Crystal record: LaCo4Ni3O12 (Im-3)

The starting structure is that of EuCu3Mn4O12 (Im-3), with Mn replaced by Co, Cu replaced by Ni, and Eu replaced by La.

Method
VASP relaxed the atoms and the lattice in PBE+U, with PBE PAW potentials (O, Co, Ni_pv, La), a 520 eV cutoff, Gaussian smearing of 0.05 eV, U = 3.32 eV on Co d, U = 6.2 eV on Ni d and 5×5×5 k-points along the computed cell's own vectors. r2SCAN was run once at that geometry, with no U, from the same starting spins. The spins are collinear and spin–orbit coupling is left out, so no moment has an orbital part. An atom's moment is the part within a sphere round it, so the atoms' moments needn't add up to the cell's. In a test, such moments on V to Ni lay typically 0.2 to 0.4 μB from measured ordered moments. In a test, a search of spin orders like the one below ended with antiparallel spins for three in four known antiferromagnets, and with parallel ones for seven in eight ferromagnets.

Computing times, on virtual CPUs of a shared Intel Xeon server
Method | k-points | Work | Runs | Total CPU time
PBE+U (VASP) | 5×5×5 | 1 cell of 20 atoms, relaxed | 17 | 21 h
r2SCAN (VASP) | 5×5×5 | 1 cell of 20 atoms, fixed geometry | 1 | 43 min
A total includes any relaxation, mostly from another method's geometry, and further runs for band edges, spin states, other properties or references, whose cells and meshes can differ.

In a metal, r2SCAN tends to overstate moments. The PBE+U formation energy is against the pure elements, each relaxed by the same method but with no U on Co or Ni. It includes the fitted corrections of Wang et al. (2021) that the Materials Project uses: −0.687 eV for each O, −1.638 eV for each Co and −2.541 eV for each Ni. In a test on known compounds, such values lay typically 0.05 eV per atom from measured enthalpies, and over 0.18 in one case of ten. It doesn't show whether the crystal is stable against other compounds.

Structure
The crystal is cubic, Im-3 (No. 204), with a = 7.327 Å. These and the sites are of the conventional cell, and the computed one has 20 atoms.

Element | Site | Position | Spin moment in PBE+U (μB) | Spin moment in r2SCAN (μB)
O | 24g | 0, 0.3057, 0.1821 | −0.08 | 0.03
Co | 8c | 1/4, 1/4, 1/4 | 1.77 | 1.65
Ni | 6b | 0, 0, 1/2 | 1.60 | 1.23
La | 2a | 0, 0, 0 | 0.01 | 0.00

Results
Property | Method and value
Net spin moment of the 20-atom cell | PBE+U gives 11.00 μB, r2SCAN gives 10.82 μB
Formation energy | PBE+U gives −1.475 eV/atom
Volume | PBE+U gives 9.84 Å³ per atom

In PBE+U the state given has parallel spins, and no gap or one of under 0.1 eV. Its spins started with sizes of 4 μB on Co and 3 μB on Ni. The crystal was first relaxed from a start with parallel spins, and two other patterns of signs were then tried at that geometry. The first state is the one given. The nearest other had antiparallel spins that don't cancel, with a net moment of 1.48 μB for this cell, and lay 270 meV per atom of Co or Ni above it. An order that wasn't tried may lie lower. The relaxation kept the symmetry of the atoms and their starting spins. Any distortions of under 0.02 Å were then averaged out.